Relaxed structures: MgZnO2

Biaxial strain was applied to MgZnO2 in the (001) plane. Positive strain is tensile. Indices refer to the conventional cell of the ordered crystal (Pm). On the hexagonal axes of the simpler crystal in which Mg and Zn aren't told apart, (001) is of the type {10-10}. The atoms and the rest of the lattice relaxed, so that the only stress is the imposed one.

MgZnO2 (Pm), relaxed in PBE (VASP):
{"group": "Pm", "cell": {"a": 5.232, "b": 3.302, "c": 11.369, "beta": 90.0}, "sites": [["Mg", "1a", 0.002, 0, 0.8345], ["Mg", "1a", 0.4997, 0, 0.1658], ["Mg", "1a", 0.5016, 0, 0.6654], ["Mg", "1b", 0.0001, 0.5, 0.0839], ["O", "1a", 0.1186, 0, 0.1638], ["O", "1a", 0.1203, 0, 0.6684], ["O", "1a", 0.6183, 0, 0.3318], ["O", "1a", 0.6191, 0, 0.832], ["O", "1b", 0.1126, 0.5, 0.917], ["O", "1b", 0.1202, 0.5, 0.4162], ["O", "1b", 0.6168, 0.5, 0.5853], ["O", "1b", 0.6181, 0.5, 0.0856], ["Zn", "1a", 0.0034, 0, 0.332], ["Zn", "1b", 0.0014, 0.5, 0.5836], ["Zn", "1b", 0.4989, 0.5, 0.9175], ["Zn", "1b", 0.5065, 0.5, 0.4174]]}

MgZnO2 (Pm), -0.75% biaxial strain in the (001) plane, relaxed in PBE (VASP):
{"group": "Pm", "cell": {"a": 5.193, "b": 3.277, "c": 11.456, "beta": 90.0}, "sites": [["Mg", "1a", 0.0029, 0, 0.8343], ["Mg", "1a", 0.5006, 0, 0.1662], ["Mg", "1a", 0.5025, 0, 0.6657], ["Mg", "1b", 0.0011, 0.5, 0.0834], ["O", "1a", 0.1176, 0, 0.1645], ["O", "1a", 0.1193, 0, 0.6692], ["O", "1a", 0.6171, 0, 0.331], ["O", "1a", 0.6182, 0, 0.8312], ["O", "1b", 0.1118, 0.5, 0.9178], ["O", "1b", 0.119, 0.5, 0.417], ["O", "1b", 0.6157, 0.5, 0.5845], ["O", "1b", 0.6172, 0.5, 0.0848], ["Zn", "1a", 0.0043, 0, 0.3315], ["Zn", "1b", 0.0024, 0.5, 0.5833], ["Zn", "1b", 0.5002, 0.5, 0.9179], ["Zn", "1b", 0.5074, 0.5, 0.4178]]}

MgZnO2 (Pm), -1.5% biaxial strain in the (001) plane, relaxed in PBE (VASP):
{"group": "Pm", "cell": {"a": 5.154, "b": 3.253, "c": 11.545, "beta": 90.0}, "sites": [["Mg", "1a", 0.0039, 0, 0.834], ["Mg", "1a", 0.5016, 0, 0.1666], ["Mg", "1a", 0.5034, 0, 0.666], ["Mg", "1b", 0.0021, 0.5, 0.0829], ["O", "1a", 0.1167, 0, 0.1652], ["O", "1a", 0.1183, 0, 0.6701], ["O", "1a", 0.616, 0, 0.3302], ["O", "1a", 0.6173, 0, 0.8305], ["O", "1b", 0.1109, 0.5, 0.9185], ["O", "1b", 0.1178, 0.5, 0.4178], ["O", "1b", 0.6146, 0.5, 0.5837], ["O", "1b", 0.6163, 0.5, 0.0841], ["Zn", "1a", 0.0054, 0, 0.331], ["Zn", "1b", 0.0035, 0.5, 0.5828], ["Zn", "1b", 0.5014, 0.5, 0.9183], ["Zn", "1b", 0.5084, 0.5, 0.4182]]}

MgZnO2 (Pm), -2.25% biaxial strain in the (001) plane, relaxed in PBE (VASP):
{"group": "Pm", "cell": {"a": 5.115, "b": 3.228, "c": 11.635, "beta": 90.0}, "sites": [["Mg", "1a", 0.0048, 0, 0.8338], ["Mg", "1a", 0.5027, 0, 0.1671], ["Mg", "1a", 0.5043, 0, 0.6664], ["Mg", "1b", 0.0031, 0.5, 0.0823], ["O", "1a", 0.1157, 0, 0.1658], ["O", "1a", 0.1171, 0, 0.6709], ["O", "1a", 0.6149, 0, 0.3295], ["O", "1a", 0.6161, 0, 0.8298], ["O", "1b", 0.1098, 0.5, 0.9192], ["O", "1b", 0.1168, 0.5, 0.4185], ["O", "1b", 0.6135, 0.5, 0.583], ["O", "1b", 0.6152, 0.5, 0.0834], ["Zn", "1a", 0.0066, 0, 0.3304], ["Zn", "1b", 0.0047, 0.5, 0.5823], ["Zn", "1b", 0.5026, 0.5, 0.9189], ["Zn", "1b", 0.5097, 0.5, 0.4187]]}

MgZnO2 (Pm), -2.25% biaxial strain in the (001) plane, other dimensions held, relaxed in PBE (VASP):
{"group": "Pm", "cell": {"a": 5.115, "b": 3.228, "c": 11.369, "beta": 90.0}, "sites": [["Mg", "1a", 0.0035, 0, 0.8342], ["Mg", "1a", 0.5013, 0, 0.1663], ["Mg", "1a", 0.503, 0, 0.666], ["Mg", "1b", 0.0017, 0.5, 0.083], ["O", "1a", 0.1173, 0, 0.1646], ["O", "1a", 0.1188, 0, 0.67], ["O", "1a", 0.6161, 0, 0.3304], ["O", "1a", 0.6178, 0, 0.8308], ["O", "1b", 0.1109, 0.5, 0.9182], ["O", "1b", 0.1181, 0.5, 0.4175], ["O", "1b", 0.6148, 0.5, 0.5843], ["O", "1b", 0.6169, 0.5, 0.0845], ["Zn", "1a", 0.0051, 0, 0.331], ["Zn", "1b", 0.0032, 0.5, 0.5832], ["Zn", "1b", 0.5009, 0.5, 0.9181], ["Zn", "1b", 0.5082, 0.5, 0.4181]]}
